Crystal record: InScAs4N6 (P3m1)

This crystal was derived from InGaAl4N6 (P3m1; itself made from AlN by substitution) by replacing Ga by Sc, then replacing Al by As.

The geometry is from PBEsol (VASP, 520 eV cutoff) under symmetry constraints. Values from the machine-learned potential MACE-MPA-0 follow a separate relaxation.

Computing times, on virtual CPUs of a shared server
Method | k-points | One run
PBEsol (VASP) | 12×12×2 | 2 min on 6 CPUs
MACE-MPA-0 | n/a | under 1 s on 1 CPU
One run is the wall time to compute the 12-atom cell from scratch, at fixed geometry with those k-points, plus any analysis of its bands, orbitals and charges, which differs between methods.

The cell's proportions changed by 25% as it relaxed. A machine-learned potential finds that this structure, once disturbed, distorts and gains at least 229 meV per atom. The density of states is a broadened average over interpolated bands, and can be 20% or more from the value at the Fermi level itself.

The crystal is trigonal (P3m1). Its primitive cell in extended XYZ format, in Å:
12
Lattice="-3.7182 0 0 1.8591 3.2201 0 0 0 -14.4348" pbc="T T T"
N 0 0 -10.195
N 0 2.147 -12.533
N 0 0 -5.035
N 0 2.147 -7.887
N 0 0 -0.575
N 0 2.147 -2.701
As 0 0 -12.172
As 0 2.147 -9.831
As 0 2.147 -4.752
As 0 0 -2.469
Sc 0 2.147 -0.222
In 0 0 -7.267

Property | PBEsol | MACE-MPA-0
Formation energy (eV/atom) | 0.226 | 0.268
Volume per atom (Å³) | 14.40 | 15.67
Density of states within 0.4 eV of E_F (states/eV per atom) | 0.15 | n/a

It has no band gap in PBEsol.

At 0 K, MACE-MPA-0 finds it unstable, with imaginary vibration at the zone centre (down to 237i cm⁻¹). In PBEsol it is unstable against its elements.